Relaxed structures: Zn5S2Se3

Biaxial strain was applied to Zn5S2Se3 in the (100) plane. Positive strain is tensile. Indices refer to the conventional cell of the ordered crystal (I-4m2). On the cubic axes of the simpler crystal in which S and Se aren't told apart, (100) is of the type {110}. The atoms and the rest of the lattice relaxed, so that the only stress is the imposed one.

Zn5S2Se3 (I-4m2), relaxed in PBE (VASP):
{"group": "I-4m2", "cell": {"a": 3.976, "c": 28.076}, "sites": [["S", "4f", 0, 0.5, 0.6511], ["Se", "2c", 0, 0.5, 0.25], ["Se", "4f", 0, 0.5, 0.0521], ["Zn", "2a", 0, 0, 0], ["Zn", "4e", 0, 0, 0.198], ["Zn", "4e", 0, 0, 0.3957]]}

Zn5S2Se3 (I-4m2), relaxed in PBE+D3(BJ) (Quantum ESPRESSO):
{"group": "I-4m2", "cell": {"a": 3.919, "c": 27.666}, "sites": [["S", "4f", 0, 0.5, 0.1511], ["Se", "2d", 0, 0.5, 0.75], ["Se", "4f", 0, 0.5, 0.5521], ["Zn", "2b", 0, 0, 0.5], ["Zn", "4e", 0, 0, 0.1043], ["Zn", "4e", 0, 0, 0.3021]]}

Zn5S2Se3 (I-4m2), +0.5% biaxial strain in the (100) plane, relaxed in PBE (VASP):
{"group": "Imm2", "cell": {"a": 3.962, "b": 3.996, "c": 28.216}, "sites": [["S", "2b", 0, 0.5, 0.1513], ["S", "2b", 0, 0.5, 0.349], ["Se", "2b", 0, 0.5, 0.5522], ["Se", "2b", 0, 0.5, 0.7501], ["Se", "2b", 0, 0.5, 0.948], ["Zn", "2a", 0, 0, 0.1979], ["Zn", "2a", 0, 0, 0.3956], ["Zn", "2a", 0, 0, 0.6041], ["Zn", "2a", 0, 0, 0.8019], ["Zn", "2a", 0, 0, 0.9998]]}

Zn5S2Se3 (I-4m2), +1% biaxial strain in the (100) plane, relaxed in PBE (VASP):
{"group": "Imm2", "cell": {"a": 3.949, "b": 4.016, "c": 28.357}, "sites": [["S", "2a", 0, 0, 0.1514], ["S", "2a", 0, 0, 0.3491], ["Se", "2a", 0, 0, 0.5524], ["Se", "2a", 0, 0, 0.7503], ["Se", "2a", 0, 0, 0.9481], ["Zn", "2b", 0, 0.5, 0.1978], ["Zn", "2b", 0, 0.5, 0.3955], ["Zn", "2b", 0, 0.5, 0.604], ["Zn", "2b", 0, 0.5, 0.8017], ["Zn", "2b", 0, 0.5, 0.9997]]}

Zn5S2Se3 (I-4m2), +1.5% biaxial strain in the (100) plane, relaxed in PBE (VASP):
{"group": "Imm2", "cell": {"a": 3.936, "b": 4.036, "c": 28.497}, "sites": [["S", "2b", 0, 0.5, 0.1515], ["S", "2b", 0, 0.5, 0.3493], ["Se", "2b", 0, 0.5, 0.5525], ["Se", "2b", 0, 0.5, 0.7504], ["Se", "2b", 0, 0.5, 0.9483], ["Zn", "2a", 0, 0, 0.1977], ["Zn", "2a", 0, 0, 0.3954], ["Zn", "2a", 0, 0, 0.6038], ["Zn", "2a", 0, 0, 0.8016], ["Zn", "2a", 0, 0, 0.9996]]}

Zn5S2Se3 (I-4m2), +1.5% biaxial strain in the (100) plane, relaxed in PBE+D3(BJ) (Quantum ESPRESSO):
{"group": "Imm2", "cell": {"a": 3.876, "b": 3.978, "c": 28.081}, "sites": [["S", "2b", 0, 0.5, 0.1515], ["S", "2b", 0, 0.5, 0.3494], ["Se", "2b", 0, 0.5, 0.5526], ["Se", "2b", 0, 0.5, 0.7505], ["Se", "2b", 0, 0.5, 0.9484], ["Zn", "2a", 0, 0, 0.1975], ["Zn", "2a", 0, 0, 0.3953], ["Zn", "2a", 0, 0, 0.6038], ["Zn", "2a", 0, 0, 0.8016], ["Zn", "2a", 0, 0, 0.9995]]}

Zn5S2Se3 (I-4m2), +1.5% biaxial strain in the (100) plane, other dimensions held, relaxed in PBE (VASP):
{"group": "Imm2", "cell": {"a": 3.976, "b": 4.036, "c": 28.497}, "sites": [["S", "2a", 0, 0, 0.1513], ["S", "2a", 0, 0, 0.3491], ["Se", "2a", 0, 0, 0.5523], ["Se", "2a", 0, 0, 0.7502], ["Se", "2a", 0, 0, 0.9481], ["Zn", "2b", 0, 0.5, 0.1978], ["Zn", "2b", 0, 0.5, 0.3956], ["Zn", "2b", 0, 0.5, 0.604], ["Zn", "2b", 0, 0.5, 0.8018], ["Zn", "2b", 0, 0.5, 0.9998]]}
